Relaxed structures: TiTa2Ge6

In TiTa2Ge6, a fraction x of the Ge atoms was replaced by Si. Every composition used one cell of 9 atoms with 6 of these sites, and the atoms and the lattice relaxed.

TiTa2Si2Ge4 (C2), relaxed in PBEsol (VASP):
{"group": "C2", "cell": {"a": 4.84, "b": 8.421, "c": 6.692, "beta": 90.1}, "sites": [["Ge", "2a", 0, 0.3401, 0], ["Ge", "2a", 0, 0.6619, 0], ["Ge", "4c", 0.2489, 0.079, 0.3336], ["Si", "4c", 0.247, 0.4195, 0.3309], ["Ta", "4c", 0.2489, 0.7515, 0.3369], ["Ti", "2a", 0, 0.9979, 0]]}

TiTa2Si4Ge2 (P1), relaxed in r2SCAN (VASP):
9
Lattice="-0.001 -4.1782 -2.4037 -0.0031 4.1787 -2.4046 6.6368 -0.0017 0.0057" pbc="T T T"
Si 2.197 -0.667 -3.586
Ge 4.449 0.672 -3.591
Ta 2.211 2.094 -3.594
Ge 6.629 -1.325 -2.4
Si 0.027 1.316 -2.373
Si 4.405 -0.652 -1.215
Si 2.198 0.663 -1.23
Ta 4.399 2.083 -1.214
Ti 0.014 -0.01 -0.009

TiTa2Si4Ge2 (P1), relaxed in PBEsol (VASP):
9
Lattice="-0.0007 -4.1574 -2.3916 -0.0033 4.158 -2.3927 6.6272 -0.0021 0.0055" pbc="T T T"
Si 2.19 -0.666 -3.573
Ge 4.446 0.67 -3.577
Ta 2.21 2.083 -3.578
Ge 6.619 -1.329 -2.386
Si 0.025 1.321 -2.362
Si 4.404 -0.652 -1.205
Si 2.192 0.662 -1.219
Ta 4.393 2.073 -1.207
Ti 0.013 -0.01 -0.008

TiTa2Si5Ge (C2), relaxed in PBEsol (VASP):
{"group": "C2", "cell": {"a": 4.751, "b": 8.268, "c": 6.597, "beta": 90.05}, "sites": [["Ge", "2a", 0, 0.34, 0], ["Si", "2a", 0, 0.6577, 0], ["Si", "4c", 0.2449, 0.5795, 0.6702], ["Si", "4c", 0.2482, 0.4222, 0.3343], ["Ta", "4c", 0.2481, 0.7494, 0.3365], ["Ti", "2a", 0, 0, 0]]}

TiTa2Si6 (C222), relaxed in r2SCAN (VASP):
{"group": "C222", "cell": {"a": 4.745, "b": 8.247, "c": 6.567}, "sites": [["Si", "4g", 0, 0.3442, 0], ["Si", "8l", 0.2438, 0.4205, 0.3308], ["Ta", "4k", 0.25, 0.25, 0.666], ["Ti", "2a", 0, 0, 0]]}
